Relaxed structures: SrThCl6

Films of SrThCl6 with (10-10) faces were cut to different thicknesses. Each has the bulk's composition, and bare surfaces. The in-plane lattice was held at the bulk's, and all atoms relaxed.

The (10-10) surface of SrThCl6 (R-3), 5.9 Å film, relaxed in PBEsol (VASP):
24
Lattice="6.7694 0 0 0 19.2944 0 0 0 17.1084" pbc="T T F"
Cl 5.529 4.14 6.39
Cl 5.549 11.233 6.494
Cl 2.366 8.143 6.697
Cl 5.684 7.547 6.953
Cl 1.068 15.091 7.097
Cl 2.312 2.78 7.238
Cl 2.95 18.136 7.201
Sr 3.497 5.705 7.765
Cl 5.846 0.803 8.006
Th 4.261 9.483 8.064
Cl 2.367 11.296 8.504
Th 0 3.216 8.554
Sr 0 12.863 8.554
Cl 4.402 14.429 8.605
Th 2.508 16.243 9.044
Cl 0.923 5.629 9.102
Sr 3.273 0.727 9.343
Cl 4.457 3.651 9.871
Cl 3.819 7.59 9.908
Cl 5.701 10.635 10.012
Cl 1.086 18.179 10.156
Cl 4.403 17.583 10.412
Cl 1.221 14.493 10.614
Cl 1.241 2.292 10.718

The (10-10) surface of SrThCl6 (R-3), 7.8 Å film, relaxed in PBEsol (VASP):
32
Lattice="6.7694 0 0 0 19.2944 0 0 0 19.0632" pbc="T T F"
Cl 0.047 3.919 5.118
Cl 4.099 15.661 6.011
Cl 3.838 5.694 6.953
Cl 1.051 10.082 6.96
Cl 4.455 1.655 7.374
Th 5.798 3.928 7.445
Cl 1.077 13.909 7.445
Cl 4.072 12.486 8.046
Sr 2.532 8.101 8.095
Cl 1.41 17.228 8.28
Cl 0.339 6.174 8.398
Th 3.311 15.092 8.351
Cl 1.248 2.865 8.645
Sr 6.698 11.754 8.928
Cl 5.157 9.025 8.977
Cl 4.641 17.545 8.99
Sr 3.457 1.109 10.135
Cl 4.997 3.838 10.087
Cl 5.513 14.612 10.073
Cl 2.137 9.998 10.418
Cl 3.045 6.689 10.665
Th 0.073 17.065 10.712
Cl 1.975 14.929 10.783
Cl 6.082 0.377 11.017
Sr 0.852 4.762 10.969
Th 4.356 8.935 11.618
Cl 2.308 18.249 11.619
Cl 5.699 11.208 11.689
Cl 2.334 2.781 12.103
Cl 6.316 7.169 12.11
Cl 6.055 16.496 13.052
Cl 3.338 8.944 13.945

The (10-10) surface of SrThCl6 (R-3), 9.8 Å film, relaxed in PBEsol (VASP):
40
Lattice="6.7694 0 0 0 19.2944 0 0 0 21.0179" pbc="T T F"
Cl 4.612 16.29 4.99
Cl 0.741 1.467 5.936
Cl 5.457 4.512 6.074
Cl 1.947 7.929 6.53
Cl 1.555 14.117 7.01
Cl 4.903 12.83 7.18
Th 3.908 15.297 7.202
Sr 3.846 6.422 7.498
Th 6.611 2.871 7.847
Cl 4.381 1.438 8.243
Cl 2.032 4.318 8.234
Cl 2.671 17.245 8.505
Cl 1.926 10.841 8.627
Cl 5.243 8.679 8.854
Cl 5.764 15.614 9.04
Sr 0.13 12.959 9.294
Cl 5.397 4.833 9.608
Cl 0.903 1.192 9.666
Cl 2.147 7.268 10.193
Sr 3.385 0 10.509
Th 3.385 9.647 10.509
Cl 4.622 12.026 10.825
Cl 1.373 14.461 11.41
Cl 5.867 18.102 11.351
Sr 6.64 6.335 11.724
Cl 1.006 3.68 11.978
Cl 1.526 10.615 12.164
Cl 4.843 8.454 12.391
Cl 4.099 2.05 12.513
Cl 4.738 14.977 12.784
Cl 2.388 17.856 12.775
Th 0.158 16.423 13.171
Sr 2.923 12.872 13.52
Th 2.862 3.998 13.816
Cl 1.866 6.464 13.838
Cl 5.215 5.177 14.008
Cl 4.822 11.365 14.488
Cl 1.313 14.782 14.944
Cl 6.028 17.827 15.081
Cl 2.157 3.005 16.028
